Relaxed structures: Sr2CP2Cl2

Biaxial strain was applied to Sr2CP2Cl2 in the (001) plane. Positive strain is tensile. Indices refer to the conventional cell of the ordered crystal (C2/m). The atoms and the rest of the lattice relaxed, so that the only stress is the imposed one.

Sr2CP2Cl2 (C2/m), -1% biaxial strain in the (001) plane, relaxed in PBE (VASP):
{"group": "C2/m", "cell": {"a": 8.672, "b": 5.169, "c": 8.873, "beta": 105.33}, "sites": [["C", "2c", 0, 0, 0.5], ["Cl", "4i", 0.138, 0.5, 0.8791], ["P", "4i", 0.1207, 0, 0.3849], ["Sr", "4i", 0.231, 0.5, 0.2325]]}

Sr2CP2Cl2 (C2/m), -2% biaxial strain in the (001) plane, relaxed in PBE (VASP):
{"group": "C2/m", "cell": {"a": 8.584, "b": 5.117, "c": 8.975, "beta": 105.19}, "sites": [["C", "2c", 0, 0, 0.5], ["Cl", "4i", 0.1381, 0.5, 0.8807], ["P", "4i", 0.1226, 0, 0.3868], ["Sr", "4i", 0.2322, 0.5, 0.2323]]}

Sr2CP2Cl2 (C2/m), -3% biaxial strain in the (001) plane, relaxed in PBE (VASP):
{"group": "C2/m", "cell": {"a": 8.496, "b": 5.065, "c": 9.081, "beta": 105.05}, "sites": [["C", "2c", 0, 0, 0.5], ["Cl", "4i", 0.1381, 0.5, 0.8822], ["P", "4i", 0.1245, 0, 0.3886], ["Sr", "4i", 0.2334, 0.5, 0.2323]]}

Sr2CP2Cl2 (C2/m), -3% biaxial strain in the (001) plane, other dimensions held, relaxed in PBE (VASP):
{"group": "C2/m", "cell": {"a": 8.496, "b": 5.065, "c": 8.757, "beta": 105.02}, "sites": [["C", "2c", 0, 0, 0.5], ["Cl", "4i", 0.1362, 0.5, 0.8789], ["P", "4i", 0.1253, 0, 0.3857], ["Sr", "4i", 0.2327, 0.5, 0.2316]]}
